Relaxed structures: NaNO3

Hydrostatic pressure was applied to NaNO3. The atoms and the lattice relaxed at each pressure.

NaNO3 (R-3c), at 2 GPa, relaxed in PBEsol (VASP):
{"group": "R-3c", "cell": {"a": 5.061, "c": 15.769}, "sites": [["N", "6a", 0, 0, 0.25], ["Na", "6b", 0, 0, 0], ["O", "18e", 0, 0.2488, 0.25]]}

NaNO3 (R-3c), at 2 GPa, relaxed in r2SCAN (VASP):
{"group": "R-3c", "cell": {"a": 5.019, "c": 15.702}, "sites": [["N", "6a", 0, 0, 0.25], ["Na", "6b", 0, 0, 0], ["O", "18e", 0, 0.2505, 0.25]]}

NaNO3 (R-3c), at 2 GPa, relaxed in LDA (SIESTA):
{"group": "R-3c", "cell": {"a": 5.003, "c": 14.765}, "sites": [["N", "6a", 0, 0, 0.25], ["Na", "6b", 0, 0, 0], ["O", "18e", 0, 0.2521, 0.75]]}

NaNO3 (R-3c), at 4 GPa, relaxed in PBEsol (VASP):
{"group": "R-3c", "cell": {"a": 5.024, "c": 15.262}, "sites": [["N", "6a", 0, 0, 0.25], ["Na", "6b", 0, 0, 0], ["O", "18e", 0, 0.2502, 0.75]]}

NaNO3 (R-3c), at 4 GPa, relaxed in r2SCAN (VASP):
{"group": "R-3c", "cell": {"a": 4.981, "c": 15.3}, "sites": [["N", "6a", 0, 0, 0.25], ["Na", "6b", 0, 0, 0], ["O", "18e", 0, 0.252, 0.25]]}

NaNO3 (R-3c), at 4 GPa, relaxed in LDA (SIESTA):
{"group": "R-3c", "cell": {"a": 4.977, "c": 14.391}, "sites": [["N", "6a", 0, 0, 0.25], ["Na", "6b", 0, 0, 0], ["O", "18e", 0, 0.2531, 0.25]]}

NaNO3 (R-3c), at 6 GPa, relaxed in PBEsol (VASP):
{"group": "R-3c", "cell": {"a": 4.995, "c": 14.872}, "sites": [["N", "6a", 0, 0, 0.25], ["Na", "6b", 0, 0, 0], ["O", "18e", 0, 0.2514, 0.25]]}

NaNO3 (R-3c), at 6 GPa, relaxed in r2SCAN (VASP):
{"group": "R-3c", "cell": {"a": 4.954, "c": 14.959}, "sites": [["N", "6a", 0, 0, 0.25], ["Na", "6b", 0, 0, 0], ["O", "18e", 0, 0.2531, 0.75]]}

NaNO3 (R-3c), at 6 GPa, relaxed in LDA (SIESTA):
{"group": "R-3c", "cell": {"a": 4.956, "c": 14.08}, "sites": [["N", "6a", 0, 0, 0.25], ["Na", "6b", 0, 0, 0], ["O", "18e", 0, 0.2539, 0.25]]}

NaNO3 (R-3c), at 8 GPa, relaxed in PBEsol (VASP):
{"group": "R-3c", "cell": {"a": 4.973, "c": 14.519}, "sites": [["N", "6a", 0, 0, 0.25], ["Na", "6b", 0, 0, 0], ["O", "18e", 0, 0.2522, 0.75]]}

NaNO3 (R-3c), at 8 GPa, relaxed in r2SCAN (VASP):
{"group": "R-3c", "cell": {"a": 4.93, "c": 14.657}, "sites": [["N", "6a", 0, 0, 0.25], ["Na", "6b", 0, 0, 0], ["O", "18e", 0, 0.254, 0.25]]}

NaNO3 (R-3c), at 8 GPa, relaxed in LDA (SIESTA):
{"group": "R-3c", "cell": {"a": 4.938, "c": 13.812}, "sites": [["N", "6a", 0, 0, 0.25], ["Na", "6b", 0, 0, 0], ["O", "18e", 0, 0.2545, 0.75]]}
